Relaxed structures: InN

In InN, every In atom was replaced by V, Hf or Ta. Each began in the structure of InN, and the atoms and the lattice relaxed within its symmetry.

HfN (Fm-3m), held on the lattice of InN, relaxed in PBE (Quantum ESPRESSO):
{"group": "Fm-3m", "cell": {"a": 4.7}, "sites": [["Hf", "4b", 0, 0, 0.5], ["N", "4a", 0, 0, 0]]}
